Relaxed structures: Al3BP3Sb

In Al3BP3Sb, every Al atom was replaced by Ga or In. Each began in the structure of Al3BP3Sb, and the atoms and the lattice relaxed within its symmetry.

Al3BP3Sb (Amm2), relaxed in r2SCAN+D3(BJ) (VASP):
{"group": "Amm2", "cell": {"a": 3.813, "b": 7.614, "c": 10.903}, "sites": [["Al", "2a", 0, 0, 0.997], ["Al", "4e", 0.5, 0.2308, 0.2579], ["B", "2a", 0, 0, 0.487], ["P", "2b", 0.5, 0, 0.1201], ["P", "4d", 0, 0.2229, 0.3854], ["Sb", "2b", 0.5, 0, 0.6094]]}

Al3BP3Sb (Amm2), relaxed in HSE06 (our DFT code):
{"group": "Amm2", "cell": {"a": 3.822, "b": 7.637, "c": 10.945}, "sites": [["Al", "2a", 0, 0, 0.9972], ["Al", "4e", 0.5, 0.2314, 0.2577], ["B", "2a", 0, 0, 0.4874], ["P", "2b", 0.5, 0, 0.1204], ["P", "4d", 0, 0.2224, 0.3856], ["Sb", "2b", 0.5, 0, 0.6084]]}

Ga3BP3Sb (Amm2), relaxed in r2SCAN+D3(BJ) (VASP):
{"group": "Amm2", "cell": {"a": 3.804, "b": 7.57, "c": 10.82}, "sites": [["B", "2a", 0, 0, 0.4856], ["Ga", "2a", 0, 0, 0.9987], ["Ga", "4e", 0.5, 0.2339, 0.2577], ["P", "2b", 0.5, 0, 0.1222], ["P", "4d", 0, 0.2238, 0.3847], ["Sb", "2b", 0.5, 0, 0.6085]]}

In3BP3Sb (Amm2), relaxed in r2SCAN+D3(BJ) (VASP):
{"group": "Amm2", "cell": {"a": 4.043, "b": 8.013, "c": 11.564}, "sites": [["B", "2a", 0, 0, 0.4852], ["In", "2a", 0, 0, 0.9968], ["In", "4e", 0.5, 0.2363, 0.2582], ["P", "2b", 0.5, 0, 0.1205], ["P", "4d", 0, 0.2119, 0.3906], ["Sb", "2b", 0.5, 0, 0.6]]}

Ga3BP3Sb (Amm2), held on the lattice of Al3BP3Sb, relaxed in r2SCAN+D3(BJ) (VASP):
{"group": "Amm2", "cell": {"a": 3.813, "b": 7.614, "c": 10.903}, "sites": [["B", "2a", 0, 0, 0.4852], ["Ga", "2a", 0, 0, 0.9991], ["Ga", "4e", 0.5, 0.2339, 0.2575], ["P", "2b", 0.5, 0, 0.1227], ["P", "4d", 0, 0.2237, 0.3847], ["Sb", "2b", 0.5, 0, 0.6084]]}

Ga3BP3Sb (Amm2), held on the lattice of Al3BP3Sb, relaxed in HSE06 (our DFT code):
{"group": "Amm2", "cell": {"a": 3.822, "b": 7.637, "c": 10.945}, "sites": [["B", "2a", 0, 0, 0.4856], ["Ga", "2a", 0, 0, 0.9994], ["Ga", "4e", 0.5, 0.2345, 0.2574], ["P", "2b", 0.5, 0, 0.1229], ["P", "4d", 0, 0.2234, 0.3851], ["Sb", "2b", 0.5, 0, 0.6072]]}
